Relaxed structures: Hf3Se5Te

One point defect at a time was put into Hf3Se5Te: Hf vacancy (site 1 of 3); Se interstitial. The perfect cell has 36 atoms. Its lattice was held, and the atoms relaxed.

Hf3Se5Te (P3m1), relaxed in PBE+D3(BJ) (GPAW):
{"group": "P3m1", "cell": {"a": 3.733, "c": 18.554}, "sites": [["Hf", "1b", "1/3", "2/3", 0.0107], ["Hf", "1b", "1/3", "2/3", 0.3347], ["Hf", "1b", "1/3", "2/3", 0.6611], ["Se", "1a", 0, 0, 0.2494], ["Se", "1a", 0, 0, 0.576], ["Se", "1c", "2/3", "1/3", 0.0936], ["Se", "1c", "2/3", "1/3", 0.4198], ["Se", "1c", "2/3", "1/3", 0.7467], ["Te", "1a", 0, 0, 0.908]]}

A neutral Hf vacancy (site 1 of 3) in Hf3Se5Te (P3m1), 36-atom cell, relaxed in PBE+D3(BJ) (GPAW):
{"group": "P3m1", "cell": {"a": 7.466, "c": 18.554}, "sites": [["Hf", "1a", 0, 0, 0.3348], ["Hf", "1a", 0, 0, 0.6585], ["Hf", "3d", 0.0006, 0.5003, 0.3337], ["Hf", "3d", 0.0006, 0.5003, 0.6571], ["Hf", "3d", 0.01, 0.505, 0.0246], ["Se", "1b", "1/3", "2/3", 0.2482], ["Se", "1b", "1/3", "2/3", 0.5721], ["Se", "1c", "2/3", "1/3", 0.1011], ["Se", "1c", "2/3", "1/3", 0.4189], ["Se", "1c", "2/3", "1/3", 0.7404], ["Se", "3d", 0.1552, 0.3104, 0.0911], ["Se", "3d", 0.167, 0.3341, 0.4193], ["Se", "3d", 0.1672, 0.3343, 0.7436], ["Se", "3d", 0.3318, 0.1659, 0.5727], ["Se", "3d", 0.332, 0.166, 0.2494], ["Te", "1b", "1/3", "2/3", 0.9137], ["Te", "3d", 0.3909, 0.1955, 0.909]]}

A neutral Se interstitial in Hf3Se5Te (P3m1), 36-atom cell, relaxed in PBE+D3(BJ) (GPAW):
37
Lattice="7.4662 0 0 -3.7331 6.4659 0 0 0 18.554" pbc="T T T"
Hf -1.89 5.166 0.253
Hf -0.002 2.029 0.554
Hf 3.689 2.029 0.554
Hf 1.843 5.125 0.551
Se 1.844 0.786 1.946
Se 5.577 0.85 2.043
Se -0.112 4.188 2.002
Se 3.799 4.188 2.002
Se 1.843 3.147 4.674
Se 5.577 3.15 4.69
Se -0.03 6.381 4.69
Se 3.717 6.381 4.69
Hf 1.843 5.304 6.249
Hf -0.021 2.073 6.255
Hf 3.708 2.073 6.255
Hf -1.89 5.305 6.27
Se 1.843 1.003 7.826
Se 5.577 0.997 7.816
Se -0.017 4.229 7.823
Se 3.704 4.229 7.823
Se 3.717 0.005 10.505
Se 7.436 0.005 10.505
Se 5.577 3.243 10.511
Se 1.844 3.254 10.523
Hf -1.89 5.394 12.033
Hf -0.023 2.148 12.073
Hf 3.71 2.148 12.073
Hf 1.843 5.423 12.092
Se 1.844 1.126 13.635
Se 5.577 1.095 13.695
Se 0.002 4.3 13.657
Se 3.685 4.3 13.657
Te -1.89 5.275 15.805
Te 1.844 3.023 17.122
Te 0.266 6.454 17.091
Te 3.421 6.454 17.091
Se 5.577 2.81 17.453
